Relaxed structures: MgAgP

Films of MgAgP with (110) faces were cut to different thicknesses. Each has the bulk's composition, and bare surfaces. The in-plane lattice was held at the bulk's, and all atoms relaxed.

MgAgP (F-43m), relaxed in HSE06 (VASP):
{"group": "F-43m", "cell": {"a": 6.11}, "sites": [["Ag", "4b", 0, 0, 0.5], ["Mg", "4a", 0, 0, 0], ["P", "4c", 0.25, 0.25, 0.25]]}

MgAgP (F-43m), relaxed in PBEsol (VASP):
{"group": "F-43m", "cell": {"a": 6.052}, "sites": [["Ag", "4b", 0, 0, 0.5], ["Mg", "4a", 0, 0, 0], ["P", "4c", 0.25, 0.25, 0.25]]}

The (110) surface of MgAgP (F-43m), 4.3 Å film, relaxed in HSE06 (VASP):
6
Lattice="6.1096 0 0 0 4.3201 0 0 0 15.1398" pbc="T T F"
P 4.526 0 6.5
Ag 6.033 2.16 6.562
Mg 3.187 2.16 6.756
Mg 0.133 0 8.384
Ag 2.978 0 8.578
P 1.471 2.16 8.64

The (110) surface of MgAgP (F-43m), 4.3 Å film, relaxed in PBEsol (VASP):
6
Lattice="6.0523 0 0 0 4.2796 0 0 0 15.1398" pbc="T T F"
P 4.537 0 6.458
Mg 3.126 2.14 6.674
Ag 5.955 2.14 6.705
Ag 2.929 0 8.435
Mg 0.1 0 8.466
P 1.511 2.14 8.682

The (110) surface of MgAgP (F-43m), 4.3 Å film, relaxed in r2SCAN (VASP):
6
Lattice="6.0954 0 0 0 4.3101 0 0 0 15.1398" pbc="T T F"
P 4.531 0 6.481
Ag 6.012 2.155 6.628
Mg 3.172 2.155 6.729
Mg 0.124 0 8.411
Ag 2.964 0 8.512
P 1.484 2.155 8.659

The (110) surface of MgAgP (F-43m), 6.4 Å film, relaxed in HSE06 (VASP):
9
Lattice="6.1096 0 0 0 4.3201 0 0 0 17.2796" pbc="T T F"
P 4.551 0 6.373
Ag 5.992 2.16 6.638
Mg 3.231 2.16 6.69
Ag 3.136 0 8.64
Mg 5.999 0 8.64
P 1.501 2.16 8.64
Mg 3.231 2.16 10.589
Ag 5.992 2.16 10.641
P 4.551 0 10.907

The (110) surface of MgAgP (F-43m), 6.4 Å film, relaxed in PBEsol (VASP):
9
Lattice="6.0523 0 0 0 4.2796 0 0 0 17.2796" pbc="T T F"
P 4.538 0 6.371
Mg 3.149 2.14 6.63
Ag 5.908 2.14 6.737
Ag 3.145 0 8.64
Mg 5.969 0 8.64
P 1.523 2.14 8.64
Ag 5.908 2.14 10.542
Mg 3.149 2.14 10.649
P 4.538 0 10.908

The (110) surface of MgAgP (F-43m), 6.4 Å film, relaxed in r2SCAN (VASP):
9
Lattice="6.0954 0 0 0 4.3101 0 0 0 17.2796" pbc="T T F"
P 4.543 0 6.369
Mg 3.203 2.155 6.664
Ag 5.961 2.155 6.687
Ag 3.166 0 8.64
Mg 6.007 0 8.64
P 1.51 2.155 8.64
Mg 3.203 2.155 10.616
Ag 5.961 2.155 10.593
P 4.543 0 10.91

The (110) surface of MgAgP (F-43m), 8.6 Å film, relaxed in HSE06 (VASP):
12
Lattice="6.1096 0 0 0 4.3201 0 0 0 19.4194" pbc="T T F"
P 4.548 0 6.435
Ag 6.006 2.16 6.584
Mg 3.225 2.16 6.682
Mg 6.065 0 8.586
P 1.504 2.16 8.573
Ag 3.09 0 8.662
P 4.559 0 10.846
Ag 0.035 2.16 10.757
Mg 3.011 2.16 10.834
Mg 0.17 0 12.738
Ag 2.951 0 12.835
P 1.493 2.16 12.984

The (110) surface of MgAgP (F-43m), 8.6 Å film, relaxed in PBEsol (VASP):
12
Lattice="6.0523 0 0 0 4.2796 0 0 0 19.4194" pbc="T T F"
P 4.53 0 6.437
Mg 3.14 2.14 6.632
Ag 5.909 2.14 6.719
Ag 3.088 0 8.641
Mg 6.028 0 8.619
P 1.515 2.14 8.603
P 4.541 0 10.816
Ag 0.062 2.14 10.779
Mg 3.002 2.14 10.8
Ag 2.883 0 12.701
Mg 0.113 0 12.787
P 1.503 2.14 12.982

The (110) surface of MgAgP (F-43m), 8.6 Å film, relaxed in r2SCAN (VASP):
12
Lattice="6.0954 0 0 0 4.3101 0 0 0 19.4194" pbc="T T F"
P 4.538 0 6.43
Mg 3.193 2.155 6.655
Ag 5.971 2.155 6.65
Mg 6.062 0 8.594
P 1.511 2.155 8.585
Ag 3.107 0 8.652
P 4.559 0 10.834
Ag 0.059 2.155 10.768
Mg 3.015 2.155 10.826
Mg 0.145 0 12.765
Ag 2.923 0 12.769
P 1.491 2.155 12.99

The (110) surface of MgAgP (F-43m), 10.7 Å film, relaxed in HSE06 (VASP):
15
Lattice="6.1096 0 0 0 4.3201 0 0 0 21.5592" pbc="T T F"
P 4.554 0 6.386
Ag 6.005 2.16 6.591
Mg 3.234 2.16 6.678
Ag 3.082 0 8.625
Mg 6.046 0 8.567
P 1.504 2.16 8.597
P 4.585 0 10.78
Ag 0.009 2.16 10.78
Mg 3.071 2.16 10.78
Ag 3.082 0 12.934
Mg 6.046 0 12.993
P 1.504 2.16 12.962
Mg 3.234 2.16 14.881
Ag 6.005 2.16 14.968
P 4.554 0 15.173

The (110) surface of MgAgP (F-43m), 10.7 Å film, relaxed in PBEsol (VASP):
15
Lattice="6.0523 0 0 0 4.2796 0 0 0 21.5592" pbc="T T F"
P 4.531 0 6.399
Mg 3.142 2.14 6.631
Ag 5.907 2.14 6.723
Ag 3.081 0 8.622
Mg 6.008 0 8.602
P 1.514 2.14 8.628
P 4.552 0 10.78
Ag 0.017 2.14 10.78
Mg 3.049 2.14 10.78
Ag 3.081 0 12.937
P 1.514 2.14 12.931
Mg 6.008 0 12.957
Ag 5.907 2.14 14.836
Mg 3.142 2.14 14.928
P 4.531 0 15.16

The (110) surface of MgAgP (F-43m), 10.7 Å film, relaxed in r2SCAN (VASP):
15
Lattice="6.0954 0 0 0 4.3101 0 0 0 21.5592" pbc="T T F"
P 4.542 0 6.386
Mg 3.199 2.155 6.652
Ag 5.966 2.155 6.659
Ag 3.098 0 8.62
Mg 6.045 0 8.578
P 1.51 2.155 8.607
P 4.577 0 10.78
Ag 0.019 2.155 10.78
Mg 3.068 2.155 10.78
Ag 3.098 0 12.939
Mg 6.045 0 12.981
P 1.51 2.155 12.952
Mg 3.199 2.155 14.907
Ag 5.966 2.155 14.9
P 4.542 0 15.173
